Crystal record: Ti4GaC2Se (P-6m2)

The starting structure is a calculated one from the Open Quantum Materials Database.

Method
We optimised the atoms and lattice with plane-wave r2SCAN in our DFT code, keeping the symmetry. For comparison we relaxed it with the hybrid HSE06 (our DFT code) and PBEsol (our DFT code).

Computing times, on virtual CPUs of a shared Intel Xeon server
Method | k-points | One run
r2SCAN (our DFT code) | 13×13×3 | 43 s on 1 CPU
PBEsol (our DFT code) | 13×13×3 | 49 s on 1 CPU
r2SCAN+SOC (our DFT code) | 13×13×3 | 2.7 min on 1 CPU
r2SCAN-L (VASP) | 13×13×3 | not given
HSE06 (our DFT code) | 11×11×3 | 54 s on 6 CPUs
HSE12 (our DFT code) | 11×11×3 | 56 s on 6 CPUs
One run is the wall time to compute the 8-atom cell from scratch, at fixed geometry with those k-points, plus any analysis of its bands, orbitals and charges, which differs between methods.

The formation energy's elemental references include diamond-cubic C. The resistivity is only the part that phonons cause in a perfect, ordered crystal, by the Boltzmann equation with harmonic phonons and no thermal expansion. In tests, half of 74 compounds measured 1.1 to 2 times r2SCAN's value, or 1.2 to 2.1 times PBEsol's, in part from their defects. A quarter measured more, carbides often several times as much, and a few about a third less than was computed. The mean over directions is the inverse of the mean conductivity, and is near a polycrystal's value. HSE06 tends to make a metal's bands too wide and its moments too large, so a GGA is often nearer to measurement.

Structure
The crystal is hexagonal (P-6m2). Its primitive cell in extended XYZ format, in Å:
8
Lattice="3.1669 0 0 -1.5835 2.7426 0 0 0 12.4816" pbc="T T T"
C 1.583 0.914 3.266
C 1.583 0.914 9.215
Ti 0 0 4.4
Ti 0 0 8.082
Ti 0 1.828 2.166
Ti 0 1.828 10.316
Ga 0 0 0
Se 0 1.828 6.241

Stability
At 0 K, r2SCAN finds no imaginary vibration in a supercell of 400 atoms.

Properties
Formation energy (eV/atom): r2SCAN gives −1.049, HSE06 gives −1.054, PBEsol gives −0.996
Volume per atom (Å³): r2SCAN gives 13.55, HSE06 gives 13.35, PBEsol gives 13.21
Resistivity from phonons at 300 K (mean over directions), in μΩ cm: r2SCAN gives 20.4, PBEsol gives 18.4
Bulk modulus (GPa): PBEsol gives 159

It has no band gap in r2SCAN, and the states at the Fermi level are mainly Ti d. It has none in HSE06 or HSE12 either.